Relaxed structures: NaSnP

In NaSnP, every Sn atom was replaced by Mg, Zn, Cd or Hg. Each began in the structure of NaSnP, and the atoms and the lattice relaxed within its symmetry.

NaSnP (P63mc), relaxed in BLYP (SIESTA):
{"group": "P6_3mc", "cell": {"a": 4.072, "c": 11.852}, "sites": [["Na", "2b", "1/3", "2/3", 0.2733], ["P", "2b", "1/3", "2/3", 0.616], ["Sn", "2a", 0, 0, 0.0014]]}

NaMgP (P63mc), relaxed in PBEsol (our DFT code):
{"group": "P6_3mc", "cell": {"a": 4.283, "c": 9.268}, "sites": [["Mg", "2a", 0, 0, 0.0419], ["Na", "2b", "1/3", "2/3", 0.2668], ["P", "2b", "1/3", "2/3", 0.5821]]}

NaMgP (P63mc), relaxed in BLYP (SIESTA):
{"group": "P6_3mc", "cell": {"a": 4.369, "c": 9.593}, "sites": [["Mg", "2a", 0, 0, 0.0443], ["Na", "2b", "1/3", "2/3", 0.2682], ["P", "2b", "1/3", "2/3", 0.5784]]}

NaZnP (P63mc), relaxed in BLYP (SIESTA):
{"group": "P6_3mc", "cell": {"a": 4.151, "c": 9.677}, "sites": [["Na", "2b", "1/3", "2/3", 0.2694], ["P", "2b", "1/3", "2/3", 0.5691], ["Zn", "2a", 0, 0, 0.0523]]}

NaCdP (P63mc), relaxed in BLYP (SIESTA):
{"group": "P6_3mc", "cell": {"a": 4.478, "c": 9.552}, "sites": [["Cd", "2a", 0, 0, 0.0448], ["Na", "2b", "1/3", "2/3", 0.2693], ["P", "2b", "1/3", "2/3", 0.5767]]}

NaHgP (P63mc), relaxed in r2SCAN (our DFT code):
{"group": "P6_3mc", "cell": {"a": 4.359, "c": 9.292}, "sites": [["Hg", "2a", 0, 0, 0.0497], ["Na", "2b", "1/3", "2/3", 0.2663], ["P", "2b", "1/3", "2/3", 0.5748]]}

NaHgP (P63mc), relaxed in BLYP (SIESTA):
{"group": "P6_3mc", "cell": {"a": 4.507, "c": 9.572}, "sites": [["Hg", "2a", 0, 0, 0.0513], ["Na", "2b", "1/3", "2/3", 0.2672], ["P", "2b", "1/3", "2/3", 0.5723]]}

NaZnP (P63mc), held on the lattice of NaSnP, relaxed in PBEsol (our DFT code):
{"group": "P6_3mc", "cell": {"a": 3.869, "c": 11.634}, "sites": [["Na", "2b", "1/3", "2/3", 0.2518], ["P", "2b", "1/3", "2/3", 0.5789], ["Zn", "2a", 0, 0, 0.0601]]}

NaZnP (P63mc), held on the lattice of NaSnP, relaxed in BLYP (SIESTA):
{"group": "P6_3mc", "cell": {"a": 4.074, "c": 11.846}, "sites": [["Na", "2b", "1/3", "2/3", 0.245], ["P", "2b", "1/3", "2/3", 0.5821], ["Zn", "2a", 0, 0, 0.0637]]}
